Relaxed structures: Ag

The outermost plane of Ag on both faces of a (0001) film of Ag was replaced by Ge, In or Au. The film has 5 atoms in its cell. They relaxed, at the in-plane lattice that an earlier step gave it.

A (0001) film of Ag, about 12 Å thick, relaxed in PBE (GPAW):
5
Lattice="2.9167 0 0 -1.4584 2.526 0 0 0 22.6646" pbc="T T F"
Ag 0 1.684 6.509
Ag 0 0 8.92
Ag 1.458 0.842 11.332
Ag 0 0 13.745
Ag 0 1.684 16.156

A (0001) film of Ag, about 12 Å thick, with Ge for the outermost Ag, relaxed in PBE (GPAW):
5
Lattice="2.9167 0 0 -1.4584 2.526 0 0 0 22.6471" pbc="T T F"
Ge 0 1.684 6.556
Ag 0 0 8.904
Ag 1.458 0.842 11.324
Ag 0 0 13.743
Ge 0 1.684 16.091

A (0001) film of Ag, about 12 Å thick, with In for the outermost Ag, relaxed in PBE (GPAW):
5
Lattice="2.9167 0 0 -1.4584 2.526 0 0 0 22.6471" pbc="T T F"
In 0 1.684 6.266
Ag 0 0 8.896
Ag 1.458 0.842 11.324
Ag 0 0 13.752
In 0 1.684 16.381

A (0001) film of Ag, about 12 Å thick, with Au for the outermost Ag, relaxed in PBE (GPAW):
5
Lattice="2.9167 0 0 -1.4584 2.526 0 0 0 22.6471" pbc="T T F"
Au 0 1.684 6.493
Ag 0 0 8.929
Ag 1.458 0.842 11.324
Ag 0 0 13.718
Au 0 1.684 16.154
